Relaxed structures: TiCu2Al

Films of TiCu2Al with (110) faces were cut to different thicknesses. Each has the bulk's composition, and bare surfaces. The in-plane lattice was held at the bulk's, and all atoms relaxed.

TiCu2Al (P4mm), relaxed in PBE:
{"group": "P4mm", "cell": {"a": 2.939, "c": 6.458}, "sites": [["Al", "1b", 0.5, 0.5, 0.6518], ["Cu", "1a", 0, 0, 0.883], ["Cu", "1b", 0.5, 0.5, 0.1031], ["Ti", "1a", 0, 0, 0.3621]]}

The (110) surface of TiCu2Al (P4mm), 4.1 Å film, relaxed in PBE:
8
Lattice="6.4569 0 0 0 4.1569 0 0 0 15.0643" pbc="T T F"
Cu 0.807 2.078 6.188
Al 2.112 0 6.563
Ti 4.093 2.078 6.616
Cu 5.902 0 6.701
Ti 4.093 0 8.449
Cu 5.902 2.078 8.363
Al 2.112 2.078 8.501
Cu 0.807 0 8.876

The (110) surface of TiCu2Al (P4mm), 4.1 Å film, relaxed in r2SCAN:
8
Lattice="6.3924 0 0 0 4.1217 0 0 0 15.0643" pbc="T T F"
Cu 0.788 2.061 6.223
Al 2.082 0 6.58
Ti 4.069 2.061 6.612
Cu 5.847 0 6.718
Cu 5.847 2.061 8.346
Ti 4.069 0 8.452
Al 2.082 2.061 8.484
Cu 0.788 0 8.841

The (110) surface of TiCu2Al (P4mm), 6.2 Å film, relaxed in PBE:
12
Lattice="6.4569 0 0 0 4.1569 0 0 0 17.1285" pbc="T T F"
Al 2.183 0 6.379
Cu 0.793 2.078 6.406
Cu 5.807 0 6.64
Ti 4.187 2.078 6.654
Cu 0.835 0 8.564
Ti 3.949 0 8.564
Al 2.164 2.078 8.564
Cu 5.854 2.078 8.564
Cu 5.807 0 10.488
Ti 4.187 2.078 10.475
Al 2.183 0 10.75
Cu 0.793 2.078 10.722

The (110) surface of TiCu2Al (P4mm), 6.2 Å film, relaxed in r2SCAN:
12
Lattice="6.3924 0 0 0 4.1217 0 0 0 17.1285" pbc="T T F"
Al 2.144 0 6.405
Cu 0.778 2.061 6.447
Cu 5.761 0 6.669
Ti 4.159 2.061 6.651
Cu 0.818 0 8.564
Ti 3.917 0 8.564
Al 2.141 2.061 8.564
Cu 5.795 2.061 8.564
Cu 5.761 0 10.46
Ti 4.159 2.061 10.477
Al 2.144 0 10.724
Cu 0.778 2.061 10.681

The (110) surface of TiCu2Al (P4mm), 8.3 Å film, relaxed in PBE:
16
Lattice="6.4569 0 0 0 4.1569 0 0 0 19.1928" pbc="T T F"
Cu 0.796 2.078 6.329
Al 2.169 0 6.455
Ti 4.152 2.078 6.53
Cu 5.85 0 6.64
Ti 4.064 0 8.529
Al 2.225 2.078 8.466
Cu 5.796 2.078 8.451
Cu 0.774 0 8.708
Cu 0.774 2.078 10.484
Al 2.225 0 10.726
Cu 5.796 0 10.741
Ti 4.064 2.078 10.664
Cu 5.85 2.078 12.553
Ti 4.152 0 12.663
Al 2.169 2.078 12.738
Cu 0.796 0 12.864

The (110) surface of TiCu2Al (P4mm), 8.3 Å film, relaxed in r2SCAN:
16
Lattice="6.3924 0 0 0 4.1217 0 0 0 19.1928" pbc="T T F"
Cu 0.781 2.061 6.382
Al 2.133 0 6.487
Ti 4.124 2.061 6.548
Cu 5.802 0 6.675
Ti 4.03 0 8.542
Al 2.192 2.061 8.48
Cu 5.749 2.061 8.464
Cu 0.758 0 8.712
Cu 0.758 2.061 10.481
Al 2.192 0 10.713
Cu 5.749 0 10.729
Ti 4.03 2.061 10.651
Cu 5.802 2.061 12.518
Ti 4.124 0 12.645
Al 2.133 2.061 12.706
Cu 0.781 0 12.81

The (110) surface of TiCu2Al (P4mm), 10.3 Å film, relaxed in PBE:
20
Lattice="6.4569 0 0 0 4.1569 0 0 0 21.2571" pbc="T T F"
Al 2.149 0 6.445
Cu 0.799 2.078 6.359
Ti 4.151 2.078 6.543
Cu 5.856 0 6.629
Ti 4.042 0 8.483
Al 2.216 2.078 8.536
Cu 5.822 2.078 8.462
Cu 0.785 0 8.696
Al 2.319 0 10.629
Cu 5.712 0 10.629
Cu 0.71 2.078 10.629
Ti 4.186 2.078 10.629
Cu 0.785 0 12.562
Al 2.216 2.078 12.721
Ti 4.042 0 12.774
Cu 5.822 2.078 12.795
Cu 5.856 0 14.629
Ti 4.151 2.078 14.715
Al 2.149 0 14.812
Cu 0.799 2.078 14.899

The (110) surface of TiCu2Al (P4mm), 10.3 Å film, relaxed in r2SCAN:
20
Lattice="6.3924 0 0 0 4.1217 0 0 0 21.2571" pbc="T T F"
Cu 0.784 2.061 6.426
Al 2.115 0 6.488
Ti 4.123 2.061 6.566
Cu 5.806 0 6.669
Ti 4.012 0 8.504
Cu 5.772 2.061 8.485
Al 2.184 2.061 8.556
Cu 0.767 0 8.704
Al 2.274 0 10.629
Cu 5.675 0 10.629
Cu 0.7 2.061 10.629
Ti 4.15 2.061 10.629
Cu 0.767 0 12.553
Al 2.184 2.061 12.701
Ti 4.012 0 12.753
Cu 5.772 2.061 12.772
Cu 5.806 0 14.588
Ti 4.123 2.061 14.691
Al 2.115 0 14.769
Cu 0.784 2.061 14.831
